Relaxed structures: In3Ga5P8

In In3Ga5P8, every P atom was replaced by As or Sb. Each began in the structure of In3Ga5P8, and the atoms and the lattice relaxed within its symmetry.

In3Ga5P8 (R3m), relaxed in r2SCAN:
{"group": "R3m", "cell": {"a": 3.973, "c": 78.244}, "sites": [["Ga", "3a", 0, 0, 0.1231], ["Ga", "3a", 0, 0, 0.377], ["Ga", "3a", 0, 0, 0.6257], ["Ga", "3a", 0, 0, 0.7501], ["Ga", "3a", 0, 0, 0.8744], ["In", "3a", 0, 0, 0.0015], ["In", "3a", 0, 0, 0.2502], ["In", "3a", 0, 0, 0.4989], ["P", "3a", 0, 0, 0.0341], ["P", "3a", 0, 0, 0.1531], ["P", "3a", 0, 0, 0.2828], ["P", "3a", 0, 0, 0.4072], ["P", "3a", 0, 0, 0.5315], ["P", "3a", 0, 0, 0.6557], ["P", "3a", 0, 0, 0.7803], ["P", "3a", 0, 0, 0.9044]]}

In3Ga5P8 (R3m), relaxed in PBEsol:
{"group": "R3m", "cell": {"a": 3.959, "c": 77.95}, "sites": [["Ga", "3a", 0, 0, 0.1256], ["Ga", "3a", 0, 0, 0.25], ["Ga", "3a", 0, 0, 0.3744], ["Ga", "3a", 0, 0, 0.6231], ["Ga", "3a", 0, 0, 0.8769], ["In", "3a", 0, 0, 0.501], ["In", "3a", 0, 0, 0.7498], ["In", "3a", 0, 0, 0.9985], ["P", "3a", 0, 0, 0.0955], ["P", "3a", 0, 0, 0.2197], ["P", "3a", 0, 0, 0.3443], ["P", "3a", 0, 0, 0.4685], ["P", "3a", 0, 0, 0.5928], ["P", "3a", 0, 0, 0.7172], ["P", "3a", 0, 0, 0.8468], ["P", "3a", 0, 0, 0.9659]]}

In3Ga5As8 (R3m), relaxed in r2SCAN:
{"group": "R3m", "cell": {"a": 4.124, "c": 81.108}, "sites": [["As", "3a", 0, 0, 0.0339], ["As", "3a", 0, 0, 0.1534], ["As", "3a", 0, 0, 0.2827], ["As", "3a", 0, 0, 0.4071], ["As", "3a", 0, 0, 0.5315], ["As", "3a", 0, 0, 0.6558], ["As", "3a", 0, 0, 0.7803], ["As", "3a", 0, 0, 0.9046], ["Ga", "3a", 0, 0, 0.1232], ["Ga", "3a", 0, 0, 0.3768], ["Ga", "3a", 0, 0, 0.6256], ["Ga", "3a", 0, 0, 0.75], ["Ga", "3a", 0, 0, 0.8744], ["In", "3a", 0, 0, 0.0014], ["In", "3a", 0, 0, 0.2502], ["In", "3a", 0, 0, 0.499]]}

In3Ga5As8 (R3m), relaxed in PBEsol:
{"group": "R3m", "cell": {"a": 4.115, "c": 80.905}, "sites": [["As", "3a", 0, 0, 0.0339], ["As", "3a", 0, 0, 0.1534], ["As", "3a", 0, 0, 0.2827], ["As", "3a", 0, 0, 0.4071], ["As", "3a", 0, 0, 0.5315], ["As", "3a", 0, 0, 0.6558], ["As", "3a", 0, 0, 0.7804], ["As", "3a", 0, 0, 0.9046], ["Ga", "3a", 0, 0, 0.1232], ["Ga", "3a", 0, 0, 0.3768], ["Ga", "3a", 0, 0, 0.6256], ["Ga", "3a", 0, 0, 0.75], ["Ga", "3a", 0, 0, 0.8744], ["In", "3a", 0, 0, 0.0014], ["In", "3a", 0, 0, 0.2502], ["In", "3a", 0, 0, 0.499]]}

In3Ga5Sb8 (R3m), relaxed in PBEsol:
{"group": "R3m", "cell": {"a": 4.436, "c": 86.817}, "sites": [["Ga", "3a", 0, 0, 0.1257], ["Ga", "3a", 0, 0, 0.2502], ["Ga", "3a", 0, 0, 0.3745], ["Ga", "3a", 0, 0, 0.6234], ["Ga", "3a", 0, 0, 0.8769], ["In", "3a", 0, 0, 0.501], ["In", "3a", 0, 0, 0.7497], ["In", "3a", 0, 0, 0.9986], ["Sb", "3a", 0, 0, 0.0952], ["Sb", "3a", 0, 0, 0.2196], ["Sb", "3a", 0, 0, 0.344], ["Sb", "3a", 0, 0, 0.4685], ["Sb", "3a", 0, 0, 0.5929], ["Sb", "3a", 0, 0, 0.7173], ["Sb", "3a", 0, 0, 0.8464], ["Sb", "3a", 0, 0, 0.9662]]}

In3Ga5As8 (R3m), held on the lattice of In3Ga5P8, relaxed in r2SCAN:
{"group": "R3m", "cell": {"a": 3.973, "c": 78.244}, "sites": [["As", "3a", 0, 0, 0.0956], ["As", "3a", 0, 0, 0.2197], ["As", "3a", 0, 0, 0.3443], ["As", "3a", 0, 0, 0.4684], ["As", "3a", 0, 0, 0.5928], ["As", "3a", 0, 0, 0.7171], ["As", "3a", 0, 0, 0.8469], ["As", "3a", 0, 0, 0.9658], ["Ga", "3a", 0, 0, 0.1258], ["Ga", "3a", 0, 0, 0.2501], ["Ga", "3a", 0, 0, 0.3745], ["Ga", "3a", 0, 0, 0.6231], ["Ga", "3a", 0, 0, 0.8771], ["In", "3a", 0, 0, 0.5009], ["In", "3a", 0, 0, 0.7496], ["In", "3a", 0, 0, 0.9983]]}

In3Ga5As8 (R3m), held on the lattice of In3Ga5P8, relaxed in PBEsol:
{"group": "R3m", "cell": {"a": 3.959, "c": 77.95}, "sites": [["As", "3a", 0, 0, 0.0342], ["As", "3a", 0, 0, 0.1531], ["As", "3a", 0, 0, 0.2829], ["As", "3a", 0, 0, 0.4072], ["As", "3a", 0, 0, 0.5316], ["As", "3a", 0, 0, 0.6557], ["As", "3a", 0, 0, 0.7803], ["As", "3a", 0, 0, 0.9044], ["Ga", "3a", 0, 0, 0.1229], ["Ga", "3a", 0, 0, 0.3768], ["Ga", "3a", 0, 0, 0.6255], ["Ga", "3a", 0, 0, 0.7499], ["Ga", "3a", 0, 0, 0.8742], ["In", "3a", 0, 0, 0.0018], ["In", "3a", 0, 0, 0.2505], ["In", "3a", 0, 0, 0.4992]]}
